Relaxed structures from a DFT study of interstitial Al in Te (P3121)

They can include metastable forms and reference structures, such as a clean host or a free molecule. Learned potentials proposed many of the starting structures, and made any amorphous part.

A periodic cell (AlTe117, charge +3), relaxed in r2SCAN+rVV10:
118
Lattice="11.1806 11.6192 5.9455 -11.1806 11.6192 -5.9455 -6.7084 11.6192 11.8911" pbc="T T T"
Te -9.992 11.593 -3.948
Te -7.294 12.634 -1.997
Te -9.533 16.52 -1.997
Te -5.088 16.52 -1.985
Te -5.173 8.757 -1.921
Te -11.784 18.333 -0.056
Te -5.063 6.682 0.016
Te -0.502 6.793 0.034
Te -7.272 10.561 -0.018
Te -2.864 10.581 -0.01
Te -5.1 14.449 0
Te -0.673 14.448 -0.022
Te -9.532 14.467 -0.007
Te -7.291 18.33 0.008
Te -2.846 18.307 -0.005
Te -0.594 22.147 0.009
Te -12.204 15.513 1.939
Te -9.976 19.416 1.883
Te -1.073 3.806 1.992
Te 3.439 3.846 1.991
Te -3.257 7.73 1.964
Te 1.26 7.809 2.005
Te -5.463 11.592 1.961
Te -1.059 11.609 1.961
Te 3.394 11.634 1.957
Te -7.727 15.531 1.952
Te -3.308 15.48 1.983
Te 1.067 15.502 1.973
Te -5.497 19.348 1.998
Te -1.07 19.346 1.989
Te 3.335 19.347 1.986
Te -14.486 19.357 1.95
Te -3.259 23.251 2.004
Te -9.477 16.77 3.824
Te -11.795 20.569 3.758
Te 1.609 12.691 3.927
Te -2.839 4.905 3.952
Te -5.061 8.748 3.953
Te -0.589 8.808 3.951
Te 3.921 8.799 3.988
Te 6.141 12.548 4.008
Te -7.236 12.583 3.958
Te -2.824 12.617 3.957
Te -5.068 16.557 3.965
Te -0.676 16.551 3.967
Te -2.837 20.4 3.984
Te 1.594 20.441 3.953
Te -7.271 20.467 3.952
Te -5.07 24.308 3.981
Te -0.589 24.284 3.983
Te 3.566 16.685 4.172
Te -11.974 18.361 5.772
Te -7.284 10.549 5.948
Te -2.86 10.528 5.921
Te 1.652 10.628 5.909
Te -5.029 14.474 5.95
Te -0.616 14.469 5.946
Te -7.216 18.433 5.938
Te -14.017 22.167 5.941
Te -9.539 22.261 5.881
Te -7.329 26.066 5.934
Te -2.822 26.082 5.939
Te 6.139 10.511 5.983
Te 8.337 14.233 6.037
Te 3.78 14.503 6.015
Te -9.403 14.856 6.01
Te -2.84 18.344 5.971
Te 1.618 18.365 5.975
Te -5.037 22.246 5.962
Te -0.587 22.22 5.974
Al -10.618 16.625 7.608
Te -10.148 19.325 7.849
Te -5.481 11.575 7.927
Te -1.054 11.566 7.928
Te 3.437 11.644 7.9
Te -3.186 15.466 7.928
Te 5.62 15.496 7.943
Te -5.462 19.423 7.942
Te -12.233 23.207 7.92
Te -7.802 23.246 7.907
Te -3.221 23.25 7.923
Te -10.009 27.101 7.929
Te -5.557 27.118 7.91
Te 1.163 15.492 7.953
Te -7.291 15.557 7.999
Te -1.068 19.372 7.958
Te 3.454 19.373 7.955
Te 1.215 23.25 7.95
Te -2.878 28.16 9.825
Te -7.253 12.579 9.92
Te -2.846 12.621 9.937
Te 1.635 12.719 9.869
Te -4.999 16.468 9.934
Te -0.634 16.526 9.939
Te 3.846 16.538 9.92
Te -7.308 20.41 9.898
Te -2.826 20.427 9.948
Te 1.646 20.393 9.922
Te -9.586 24.274 9.898
Te -5.065 24.297 9.88
Te -0.561 24.283 9.915
Te -7.346 28.151 9.897
Te -5.088 32.003 9.896
Te -9.251 16.39 9.98
Te -3.095 25.991 11.68
Te -5.045 14.373 11.921
Te -0.604 14.441 11.899
Te 1.636 18.326 11.901
Te 6.094 18.29 11.878
Te -2.802 18.371 11.927
Te -5.083 22.204 11.889
Te -0.561 22.235 11.893
Te -5.132 29.928 11.872
Te -1 19.38 13.901
Te 3.433 19.355 13.871
Te 1.219 23.249 13.877
Te -1.579 26.856 14.062
Te 1.649 20.385 15.857

A periodic cell (AlTe54, charge +3), relaxed in r2SCAN+rVV10:
55
Lattice="-13.4167 0 0 -6.7084 -11.6192 0 -6.7084 3.8731 11.8911" pbc="T T T"
Te -14.043 -8.905 0.035
Te -7.349 -4.9 0.015
Te -9.551 -1.09 0.046
Te -5.081 -1.083 0.011
Te -13.957 -0.942 0.038
Te -11.745 -4.939 0.051
Te -16.639 -7.861 1.832
Te -12.092 -7.906 1.868
Te -7.824 -7.704 1.984
Te -9.973 -3.836 2.026
Te -5.594 -3.81 1.998
Te -7.738 -0.031 2.025
Te -3.277 -0.011 2.005
Te -12.174 0.093 2.005
Te -14.72 -3.903 2.061
Al -15.805 -5.785 3.65
Te -18.378 -6.713 3.878
Te -13.958 1.137 3.947
Te -9.536 -6.697 3.954
Te -11.732 -2.762 3.961
Te -7.329 -2.813 3.988
Te -16.444 -2.526 4.025
Te -9.473 1.014 3.998
Te -5.031 1.014 3.97
Te -13.586 -7.021 4.176
Te -22.976 -8.821 5.985
Te -18.432 -8.806 6.01
Te -20.757 -4.955 5.983
Te -11.7 -4.818 6.011
Te -18.454 -1.074 5.988
Te -9.568 -1.083 5.97
Te -13.982 -0.945 5.958
Te -16.278 -4.64 6.067
Te -14.017 -9.12 6.191
Te -12.209 0.107 7.94
Te -12.161 -7.799 7.98
Te -21.184 -7.74 7.95
Te -16.693 -7.666 7.952
Te -19.032 -3.86 8.008
Te -9.922 -3.802 7.962
Te -14.313 -3.728 8.015
Te -16.631 0.007 7.998
Te -7.771 -0.012 8.008
Te -22.932 -6.719 9.904
Te -18.47 -6.674 9.905
Te -13.926 -6.654 9.893
Te -16.214 -2.747 9.904
Te -11.764 -2.744 9.861
Te -18.43 1.02 9.944
Te -14.009 1.11 9.906
Te -9.551 1.135 9.925
Te -20.721 -2.842 9.973
Te -11.875 -4.934 11.776
Te -9.714 -1.024 11.784
Te -16.308 -4.897 11.886

A periodic cell (AlTe117, charge +1), relaxed in r2SCAN+rVV10:
118
Lattice="11.1806 11.6192 5.9455 -11.1806 11.6192 -5.9455 -6.7084 11.6192 11.8911" pbc="T T T"
Te -9.972 11.58 -3.93
Te -7.72 15.432 -3.918
Te -5.076 8.728 -1.97
Te -5.092 16.543 -1.968
Te -7.302 12.617 -1.95
Te -9.483 16.475 -1.92
Te -0.684 6.417 -0.017
Te -5.077 6.648 0.008
Te -7.314 10.543 0.033
Te -2.842 10.549 0.01
Te -5.08 14.457 0.013
Te -0.62 14.637 -0.012
Te -11.769 18.33 0.001
Te -2.821 18.385 0.018
Te -0.567 22.183 0.015
Te -9.519 14.402 0.071
Te -7.278 18.341 0.054
Te -14.398 19.461 1.941
Te -3.256 23.217 1.949
Te -3.281 7.717 1.965
Te 3.407 11.537 2.013
Te -5.521 11.611 1.989
Te -1.053 11.609 1.968
Te -12.2 15.527 1.959
Te -7.755 15.478 2.034
Te -3.373 15.539 2.025
Te 1.33 15.544 2.027
Te -10.012 19.336 2.019
Te -0.956 19.337 1.995
Te 3.505 19.32 1.971
Te -5.525 19.375 2.05
Te -1.008 3.801 2.068
Te 1.163 7.623 2.07
Te -5.049 8.84 3.907
Te -2.823 12.718 3.926
Te 6.142 12.802 3.905
Te 3.968 16.419 3.903
Te -5.037 24.215 3.946
Te -2.836 4.915 4.002
Te -0.621 8.806 3.987
Te 3.93 8.796 4.004
Te 1.644 12.623 3.97
Te -7.31 12.659 3.975
Te -9.546 16.512 4.016
Te -0.524 16.505 3.969
Te -5.116 16.58 4.017
Te -11.859 20.263 3.985
Te 1.691 20.33 3.969
Te -7.325 20.406 4.021
Te -2.769 20.369 3.956
Te -0.571 24.278 3.986
Te -2.814 10.632 5.916
Te 6.12 10.621 5.914
Te 3.916 14.388 5.945
Te -9.733 22.118 5.857
Te -4.954 22.098 5.858
Te -7.421 25.894 5.948
Te -7.28 10.572 5.953
Te 1.631 10.552 5.957
Te -0.556 14.43 5.952
Te 8.408 14.42 6.002
Te -9.503 14.464 6.029
Te -5.044 14.455 5.967
Te -11.791 18.14 6.044
Te -7.292 18.303 5.996
Te -2.794 18.306 5.957
Te 1.674 18.252 5.954
Te -14.049 22.155 5.961
Te -0.56 22.192 5.983
Te -2.823 26.087 5.975
Te -3.021 23.031 7.755
Te -7.951 23.056 7.846
Te -5.501 11.617 7.935
Te -1.039 11.601 7.935
Te 3.433 11.57 7.924
Te -3.21 15.449 7.937
Te 1.231 15.457 7.937
Te -9.998 19.317 7.949
Te -0.967 19.274 7.938
Te 3.445 19.287 7.95
Te -12.254 23.18 7.944
Te -10.046 27.086 7.942
Te 5.676 15.417 7.959
Te -7.62 15.483 7.989
Te -5.474 19.277 7.978
Te 1.241 23.227 8.01
Te -5.699 27.196 7.989
Te -5.256 23.197 9.647
Te -2.802 28.355 9.769
Te -2.829 12.627 9.922
Te 1.62 12.636 9.889
Te -7.275 12.654 9.928
Te -4.989 16.463 9.938
Te -0.573 16.482 9.921
Te -2.743 20.25 9.941
Te 1.671 20.336 9.928
Te -9.573 24.218 9.894
Te -0.601 24.236 9.939
Te -7.503 28.464 9.931
Te -5.045 32.071 9.894
Te 3.885 16.388 9.963
Te -9.388 16.547 9.989
Te -7.299 20.157 9.988
Al -5.31 25.699 10.195
Te -3.142 26.152 11.519
Te 6.17 18.435 11.849
Te -5.035 14.39 11.936
Te -0.619 14.391 11.909
Te -2.795 18.207 11.945
Te 1.627 18.26 11.908
Te -0.581 22.17 11.921
Te -5.005 29.989 11.87
Te -5.059 21.68 12.222
Te -1.027 19.34 13.919
Te 3.402 19.363 13.883
Te 1.203 23.256 13.878
Te -0.816 27.046 13.944
Te 1.618 20.491 15.866

A periodic cell (AlTe54, charge +1), relaxed in r2SCAN+rVV10:
55
Lattice="-13.4167 0 0 -6.7084 -11.6192 0 -6.7084 3.8731 11.8911" pbc="T T T"
Te -9.595 -8.774 0.025
Te -0.694 -1.066 0
Te -7.254 -4.947 0.082
Te -5.04 -1.038 0.06
Te -5.103 -4.073 1.783
Te -16.698 -7.778 1.937
Te -12.276 -7.637 1.904
Te -7.769 -7.72 2.014
Te -14.328 -3.9 1.953
Te -12.334 0.047 1.994
Te -7.934 0.126 1.966
Te -3.245 0.079 2.027
Te -10.031 -3.631 2.154
Al -8.632 -1.937 3.549
Te -16.412 -10.305 3.906
Te -18.452 -6.78 3.938
Te -14.056 -6.683 3.894
Te -16.112 -2.861 3.917
Te -12.084 -2.834 3.945
Te -5.038 1.127 3.941
Te -9.548 -6.673 3.955
Te -14.051 1.063 3.977
Te -6.447 -3.111 4.194
Te -9.644 -0.943 5.786
Te -14.074 -8.763 5.924
Te -9.627 -8.779 5.927
Te -11.953 -4.969 5.938
Te -18.508 -8.83 5.967
Te -16.276 -4.921 5.987
Te -14.124 -1.048 5.996
Te -20.723 -5.198 6.102
Te -18.327 -0.904 6.053
Te -12.266 -7.677 7.943
Te -10.095 -3.829 7.883
Te -21.238 -7.696 7.96
Te -16.654 -7.714 7.963
Te -18.886 -3.947 7.968
Te -14.485 -3.814 7.991
Te -12.262 0.026 7.991
Te -7.64 0.087 7.988
Te -16.651 0.151 8.066
Te -20.868 -2.881 9.763
Te -9.504 1.098 9.843
Te -23.125 -6.672 9.864
Te -18.461 -6.714 9.925
Te -14.074 -6.675 9.871
Te -16.312 -2.764 9.942
Te -11.889 -2.845 9.853
Te -18.602 0.999 9.959
Te -13.907 1.036 9.989
Te -20.881 -4.894 11.736
Te -11.897 -4.967 11.849
Te -18.707 -1.252 11.82
Te -9.566 -1.066 11.792
Te -16.513 2.771 11.769

A periodic cell (AlTe54, charge +1), relaxed in r2SCAN+rVV10:
55
Lattice="-13.4167 0 0 -6.7084 -11.6192 0 -6.7084 3.8731 11.8911" pbc="T T T"
Te -14.051 -8.86 0.017
Te -11.761 -5.11 0.01
Te -16.286 -4.951 0.021
Te -14.095 -1.155 0.042
Te -5.122 -1.035 0.046
Te -9.59 -1.186 0.067
Te -7.754 -7.686 1.927
Te -16.619 -7.442 1.938
Te -9.869 -4.024 1.871
Te -12.276 -7.784 2.002
Te -14.48 -3.813 1.96
Te -5.525 -3.759 1.96
Te -7.889 0.016 2.012
Te -3.337 0.058 1.998
Te -12.277 0.178 1.954
Te -16.399 -10.299 3.845
Te -20.741 -10.146 3.813
Te -9.519 -6.721 3.947
Te -18.439 -6.463 3.86
Te -11.709 -3.288 3.889
Te -7.31 -2.785 3.931
Te -16.174 -2.733 3.926
Te -14.003 -6.719 3.967
Te -5.092 1.079 3.956
Al -11.246 -0.748 4.541
Te -13.611 -0.707 5.84
Te -22.925 -8.842 5.945
Te -18.427 -8.571 5.919
Te -20.683 -4.958 5.942
Te -16.218 -4.888 5.925
Te -14.158 -8.968 6.008
Te -5.121 -1.073 5.955
Te -11.852 -5.457 6.192
Te -9.452 -1.557 6.376
Te -21.16 -7.722 7.944
Te -16.653 -7.624 7.949
Te -18.918 -3.862 7.916
Te -14.446 -3.863 7.894
Te -16.759 -0.027 7.93
Te -12.325 -7.93 8.012
Te -10.036 -4.281 8.042
Te -7.779 0.123 7.951
Te -12.047 0.257 8.074
Te -16.209 -2.825 9.838
Te -23.007 -6.749 9.892
Te -18.457 -6.625 9.879
Te -20.684 -2.853 9.866
Te -11.718 -2.86 9.852
Te -18.485 0.976 9.917
Te -14.007 1.215 9.857
Te -9.533 1.152 9.938
Te -14.031 -6.715 9.956
Te -16.285 -4.984 11.844
Te -13.976 -1.002 11.838
Te -11.736 -4.83 11.881

A periodic cell (AlTe54, charge -1), relaxed in r2SCAN+rVV10:
55
Lattice="-13.4167 0 0 -6.7084 -11.6192 0 -6.7084 3.8731 11.8911" pbc="T T T"
Te -18.536 -8.829 0.049
Te -9.548 -8.802 0.048
Te -14.258 -9.115 0.143
Te -11.801 -5.209 0.135
Te -16.33 -5.018 0.07
Te -7.333 -4.892 0.054
Te -14.045 -1.088 0.051
Te -5.122 -0.993 0.076
Te -9.675 -1.181 0.231
Te -14.409 -3.933 1.937
Te -16.694 -7.766 2.014
Te -12.393 -7.85 1.992
Te -7.737 -7.675 2.027
Te -10.071 -3.983 2.024
Te -5.518 -3.829 2.002
Te -12.246 0.046 2.049
Te -3.23 0.083 1.972
Te -7.944 -0.082 2.118
Te -11.975 -3.019 3.87
Te -16.112 -2.802 3.882
Te -4.913 1.213 3.92
Te -14.089 -6.663 3.971
Te -18.472 -6.636 3.959
Te -9.522 -6.6 3.958
Te -7.238 -2.787 3.966
Te -9.736 1.031 3.982
Te -14.011 1.188 3.968
Te -14.12 -8.883 5.899
Te -11.962 -5.123 5.949
Te -16.24 -4.918 5.944
Te -17.915 -0.905 5.939
Te -22.897 -8.651 6.024
Te -18.507 -8.715 5.999
Te -20.68 -4.875 6.003
Te -10.139 -1.239 6.006
Te -13.994 -0.912 6.037
Te -7.463 -0.378 6.581
Te -12.307 -7.73 7.92
Te -14.458 -3.851 7.947
Te -18.817 -3.783 7.87
Te -10.106 -3.824 7.915
Te -16.708 -7.677 7.998
Te -21.145 -7.576 8.025
Te -12.168 0.102 8.026
Te -16.357 0.161 8.004
Al -7.198 -0.226 9.128
Te -20.582 -2.743 9.838
Te -14.027 -6.722 9.924
Te -16.198 -2.816 9.913
Te -11.825 -2.842 9.913
Te -18.369 1.059 9.889
Te -22.917 -6.553 9.959
Te -18.479 -6.623 9.963
Te -9.37 0.928 9.994
Te -13.983 1.196 9.994

A periodic cell (AlTe117, charge -1), relaxed in r2SCAN+rVV10:
118
Lattice="11.1806 11.6192 5.9455 -11.1806 11.6192 -5.9455 -6.7084 11.6192 11.8911" pbc="T T T"
Te -9.992 11.625 -3.962
Te -5.076 8.78 -1.994
Te -7.378 12.666 -1.953
Te -9.575 16.528 -1.952
Te -5.099 16.481 -1.983
Te -5.085 6.703 -0.027
Te -7.342 10.598 0.019
Te -0.624 14.403 -0.002
Te -9.583 14.482 0.038
Te -5.184 14.461 0.016
Te -2.83 18.248 -0.028
Te -11.819 18.274 0.002
Te -7.327 18.315 0.01
Te -0.548 22.144 -0.01
Te -2.832 10.531 0.065
Te -0.713 6.413 0.244
Te -3.263 7.671 1.948
Te -0.962 19.225 1.885
Te -14.478 19.284 1.934
Te -3.171 23.136 1.911
Te 3.395 3.873 2.005
Te 1.083 7.697 1.98
Te -5.545 11.629 1.997
Te -1.086 11.594 2.042
Te 3.372 11.567 2.018
Te -3.341 15.446 1.972
Te -12.183 15.468 2.028
Te -7.775 15.495 2.015
Te 1.166 15.457 1.972
Te -10.062 19.317 1.994
Te -5.491 19.309 1.96
Te 3.429 19.349 1.962
Te -1.062 3.627 2.065
Te -5.092 8.764 3.913
Te -0.612 16.503 3.949
Te -11.975 20.234 3.907
Te -2.644 20.331 3.903
Te -7.212 20.352 3.945
Te 1.628 20.411 3.936
Te -4.857 24.191 3.923
Te -0.634 24.369 3.893
Te -2.853 4.822 3.999
Te -0.664 8.745 3.995
Te 3.862 8.771 3.987
Te -2.886 12.647 3.993
Te 6.116 12.602 4.005
Te -7.294 12.663 4.01
Te 1.601 12.652 3.981
Te -9.545 16.507 4.02
Te -5.075 16.513 3.982
Te 3.862 16.509 3.985
Te -10.061 22.327 5.749
Te -7.323 26.168 5.812
Te -2.927 10.545 5.942
Te 1.627 18.349 5.921
Te -4.461 22.119 5.863
Te 6.106 10.517 5.963
Te -7.324 10.575 5.964
Te 1.579 10.588 5.958
Te 8.303 14.298 6.005
Te -9.507 14.465 6.021
Te -5.086 14.477 5.996
Te -0.626 14.466 5.961
Te 3.831 14.458 5.965
Te -11.792 18.289 5.971
Te -2.79 18.291 5.957
Te -7.257 18.369 5.956
Te -14.076 22.227 5.959
Te -0.443 22.219 6.019
Te -2.777 26.041 5.99
Te -7.418 22.905 6.439
Te -5.534 11.597 7.941
Te -1.159 11.595 7.911
Te 1.141 15.576 7.909
Te -1.021 19.307 7.943
Te -9.996 19.437 7.904
Te -5.471 19.422 7.902
Te 3.406 19.418 7.897
Te -2.844 23.174 7.893
Te -12.281 23.284 7.937
Te -10.012 27.099 7.915
Te -5.575 27.073 7.868
Te 3.251 11.676 7.965
Te -7.741 15.497 8.015
Te 5.585 15.491 7.959
Te -3.367 15.554 7.992
Te 1.309 23.27 7.998
Al -7.271 22.986 9.002
Te 1.359 12.807 9.794
Te -7.258 20.52 9.833
Te -7.31 12.626 9.93
Te -2.916 12.662 9.911
Te -0.659 16.598 9.909
Te 3.795 16.678 9.868
Te -2.787 20.349 9.93
Te 1.628 20.425 9.905
Te -4.941 24.1 9.855
Te -7.324 28.068 9.887
Te -2.834 28.082 9.936
Te -5.055 31.956 9.889
Te -9.528 16.467 10.017
Te -5.188 16.595 10.015
Te -9.395 24.167 9.952
Te -0.513 24.252 9.988
Te 6.065 18.311 11.82
Te -5.099 14.454 11.917
Te -0.662 14.521 11.883
Te -2.866 18.308 11.928
Te 1.618 18.334 11.878
Te -0.584 22.166 11.947
Te -5.014 29.894 11.862
Te -5.089 22.039 11.959
Te -2.791 26.076 11.954
Te 3.43 19.331 13.855
Te -1.066 19.354 13.9
Te 1.201 23.211 13.918
Te -1.019 27.101 13.933
Te 1.654 20.338 15.849

A periodic cell (AlTe54, charge -3), relaxed in r2SCAN+rVV10:
55
Lattice="-13.4167 0 0 -6.7084 -11.6192 0 -6.7084 3.8731 11.8911" pbc="T T T"
Te -18.541 -8.901 0.002
Te -7.291 -4.846 0.035
Te -5.117 -0.991 0.025
Te -11.98 -5.267 0.06
Te -16.435 -5.162 0.094
Te -9.539 -1.215 0.196
Te -13.944 -1.411 0.625
Te -12.341 -7.842 1.945
Te -16.749 -7.781 1.989
Te -7.704 -7.638 1.967
Te -10.119 -3.982 1.961
Te -3.295 0.124 2.014
Te -12 0.215 2.034
Te -14.572 -4.237 2.092
Te -5.538 -3.735 2.054
Te -7.785 0.065 2.096
Te -9.504 -6.496 3.847
Te -11.975 -2.943 3.823
Te -11.733 -10.328 3.891
Te -14.212 -6.841 3.86
Te -18.488 -6.69 3.935
Te -13.935 1.109 3.935
Te -16.287 -2.901 3.965
Te -7.348 -2.605 3.963
Te -9.569 1.01 4.099
Te -11.984 -5.075 5.776
Te -14.175 -9.002 5.896
Te -9.454 -8.703 5.877
Te -14.013 -1.082 5.908
Te -18.434 -0.97 5.933
Te -18.536 -8.872 6
Te -16.295 -4.991 6.002
Te -7.306 -4.826 5.963
Te -9.75 -1.365 6.05
Te -12.031 -7.544 7.593
Te -16.443 0.056 7.688
Te -16.709 -7.662 7.92
Te -21.147 -7.574 7.929
Te -18.942 -3.704 7.939
Te -14.409 -3.703 7.9
Te -9.956 -3.662 7.881
Te -12.069 0.083 7.957
Te -7.644 0.415 8.214
Te -13.853 -6.834 9.611
Te -11.783 -2.78 9.83
Te -18.468 -6.597 9.875
Te -22.859 -6.468 9.864
Te -16.18 -2.738 9.867
Te -20.641 -2.634 9.906
Te -13.905 1.146 9.875
Al -6.741 2.216 9.947
Te -9.688 1.082 10.012
Te -17.761 1.178 10.003
Te -20.941 -5.184 11.855
Te -16.214 -4.864 11.884

A periodic cell (AlTe54, charge -3), relaxed in r2SCAN+rVV10:
55
Lattice="-13.4167 0 0 -6.7084 -11.6192 0 -6.7084 3.8731 11.8911" pbc="T T T"
Te -18.545 -8.87 0.043
Te -9.555 -8.717 0.009
Te -9.61 -1.334 0.009
Te -0.656 -1.098 0.025
Te -11.978 -5.244 0.077
Te -7.517 0.168 1.719
Te -5.284 -3.813 1.752
Te -16.688 -7.598 1.946
Te -12.21 -7.571 1.903
Te -7.766 -7.599 1.984
Te -14.36 -3.777 1.966
Te -12.229 0.058 1.966
Te -3.255 0.159 1.98
Te -9.835 -3.549 2.301
Te -9.398 0.774 3.726
Te -14.069 -6.642 3.818
Te -18.449 -6.61 3.911
Te -16.165 -2.72 3.908
Te -13.981 1.118 3.923
Te -4.948 1.265 3.92
Te -9.47 -6.557 3.957
Te -11.917 -2.817 4.061
Te -6.614 -2.656 4.059
Al -9.114 -1.786 4.196
Te -9.736 -9.086 5.902
Te -14.117 -8.819 5.853
Te -18.476 -8.747 5.918
Te -20.916 -5.265 6.014
Te -12.016 -5.187 5.994
Te -16.267 -4.841 5.954
Te -14.047 -1.023 5.956
Te -18.515 -1.221 6.135
Te -9.255 -1.574 6.837
Te -21.258 -7.873 7.894
Te -12.297 -7.78 7.887
Te -16.69 -7.62 7.889
Te -19.094 -3.981 7.904
Te -12.197 0.061 7.939
Te -7.493 0.419 7.94
Te -10.187 -4.331 8.009
Te -14.516 -3.748 7.991
Te -16.705 0.041 8.052
Te -20.999 -3.017 9.748
Te -23.12 -6.961 9.836
Te -18.474 -6.499 9.793
Te -9.479 1.171 9.839
Te -13.931 1.26 9.808
Te -14.02 -6.684 9.856
Te -11.857 -2.911 9.901
Te -16.32 -2.619 9.91
Te -18.394 0.997 10.115
Te -20.915 -5.106 11.763
Te -9.562 -1.029 11.808
Te -11.726 2.914 11.818
Te -13.966 -0.979 11.87

A periodic cell (AlTe54, charge -3), relaxed in r2SCAN+rVV10:
55
Lattice="-13.4167 0 0 -6.7084 -11.6192 0 -6.7084 3.8731 11.8911" pbc="T T T"
Te -11.759 -4.887 0.043
Te -16.495 -5.348 0.1
Te -9.568 -1.079 0.067
Te -7.718 -7.68 1.92
Te -7.553 0.011 1.891
Te -3.286 -0.031 1.897
Te -12.115 -7.646 2.022
Te -16.489 -7.547 1.959
Te -5.469 -3.85 2.003
Te -9.851 -3.832 2.035
Te -14.415 -3.75 1.972
Te -12.29 0.166 2.204
Te -21.172 -10.38 3.781
Te -15.775 -10.12 3.766
Te -18.452 -6.811 3.867
Te -9.492 -6.714 3.94
Te -16.293 -2.857 3.89
Te -7.3 -2.814 3.928
Te -5.086 1.014 3.888
Te -13.815 -6.529 3.95
Te -11.66 -2.92 4.001
Al -11.382 0.321 4.731
Te -13.856 -0.734 5.734
Te -18.506 -8.913 5.929
Te -16.263 -4.934 5.937
Te -5.162 -1.087 5.915
Te -14.058 -8.941 6.005
Te -9.647 -8.87 5.99
Te -11.878 -5.276 6.02
Te -7.37 -4.986 5.952
Te -9.802 -1.442 5.975
Te -18.955 -3.759 7.925
Te -14.428 -3.738 7.901
Te -7.912 0.032 7.862
Te -12.272 -7.815 8.044
Te -21.083 -7.709 8.016
Te -10.053 -4.133 8.047
Te -16.688 0.135 7.969
Te -16.449 -7.562 8.114
Te -12.041 0.181 8.226
Te -16.219 -2.724 9.802
Te -14.189 -6.792 9.917
Te -22.942 -6.693 9.929
Te -18.47 -6.66 9.852
Te -20.707 -2.71 9.88
Te -9.683 0.972 9.882
Te -18.533 1.129 9.947
Te -14.106 1.167 9.901
Te -11.821 -3.121 9.972
Te -16.326 -4.895 11.807
Te -7.611 2.399 11.8
Te -25.427 -5.369 11.862
Te -20.697 -4.86 11.856
Te -14.06 -1.02 11.878
Te -11.854 2.699 11.862

A periodic cell (AlTe117, charge -2, atomic moments summing to 0.6 μB), relaxed in r2SCAN+rVV10:
118
Lattice="11.1806 11.6192 5.9455 -11.1806 11.6192 -5.9455 -6.7084 11.6192 11.8911" pbc="T T T"
Te -10.017 11.609 -3.951
Te -4.989 9.064 -2.447
Te -4.978 16.628 -1.987
Te -9.754 16.669 -1.931
Te -7.774 12.756 -1.745
Te -0.657 6.632 0.026
Te -7.353 10.561 0.011
Te -4.956 14.528 -0.01
Te -7.313 18.276 -0.002
Te -2.847 18.308 0.034
Te -0.644 22.189 0.031
Te -5.13 6.592 0.06
Te -2.792 10.488 0.082
Te -0.489 14.352 0.089
Te -9.822 14.564 0.095
Te -11.884 18.357 0.052
Te -1.144 3.878 2.016
Te -3.363 7.683 1.975
Te 1.12 7.738 2.006
Te -5.583 11.618 1.989
Te 3.398 11.573 2.005
Te -12.341 15.504 2.031
Te -7.868 15.463 1.987
Te -3.24 15.463 2.021
Te -14.602 19.328 2.041
Te -10.018 19.311 1.994
Te -5.529 19.287 1.987
Te 3.401 19.308 1.991
Te -1.061 19.35 2.018
Te -3.338 23.145 1.986
Te 3.217 3.991 2.072
Te -1.058 11.564 2.075
Te 1.244 15.533 2.084
Te -5.134 24.267 3.947
Te -0.664 24.28 3.949
Te -2.929 4.938 3.977
Te -5.118 8.742 3.976
Te 3.861 8.743 3.962
Te -0.664 8.804 3.992
Te -2.86 12.636 4.033
Te 6.072 12.616 3.988
Te -7.338 12.653 3.993
Te 1.63 12.655 3.978
Te -9.599 16.515 3.994
Te -5.071 16.463 3.987
Te -0.6 16.554 3.993
Te -7.323 20.282 3.971
Te -11.803 20.352 3.971
Te -2.88 20.402 3.982
Te 1.662 20.383 3.965
Te 3.925 16.531 4.077
Te -11.8 18.213 5.931
Te -13.945 21.995 5.943
Te -0.607 22.197 5.941
Te -2.873 10.542 6.013
Te 1.581 10.534 5.964
Te 6.054 10.507 5.971
Te 3.877 14.343 6.017
Te -9.583 14.421 6.019
Te -5.063 14.398 6.009
Te 8.28 14.402 6.003
Te -0.574 14.464 5.962
Te -7.274 18.176 5.975
Te -2.828 18.326 5.978
Te 1.659 18.267 5.997
Te -5.069 22.147 5.952
Te -7.338 25.987 5.968
Te -2.909 26.062 5.96
Te -9.495 22.251 6.096
Al -11.805 22.345 7.425
Te 1.251 15.566 7.884
Te -9.936 19.14 7.874
Te -5.504 19.271 7.937
Te 3.542 19.264 7.901
Te -1.024 19.438 7.909
Te -3.259 23.207 7.908
Te 1.156 23.259 7.928
Te -5.535 27.053 7.948
Te -9.89 27.264 7.895
Te -5.556 11.596 7.981
Te -1.047 11.597 7.969
Te 3.294 11.582 7.971
Te 5.665 15.297 7.998
Te -3.277 15.444 7.977
Te -7.869 15.478 8.018
Te -7.541 23.179 8.076
Te -12.153 24.581 8.64
Te 1.523 12.827 9.789
Te -0.55 16.628 9.818
Te -7.362 12.666 9.936
Te 3.872 16.445 9.921
Te -5.095 16.499 9.927
Te -7.301 20.308 9.918
Te -2.833 20.415 9.887
Te 1.716 20.413 9.858
Te -5 24.238 9.916
Te -0.63 24.281 9.917
Te -5.274 31.927 9.929
Te -2.772 12.572 10.008
Te -9.736 16.604 10.044
Te -7.3 28.054 9.955
Te -2.953 28.137 9.978
Te -9.133 24.257 10.091
Te -0.594 14.64 11.876
Te -2.874 18.322 11.884
Te 1.639 18.349 11.861
Te 6.031 18.271 11.909
Te -5.086 22.135 11.929
Te -0.612 22.173 11.893
Te 3.858 22.183 11.925
Te -5.133 14.452 11.952
Te -2.872 26.039 11.96
Te -5.171 29.867 11.953
Te -1.058 19.351 13.847
Te 3.408 19.336 13.902
Te 1.153 23.187 13.892
Te -1.076 27.075 13.949
Te 1.589 20.382 15.861
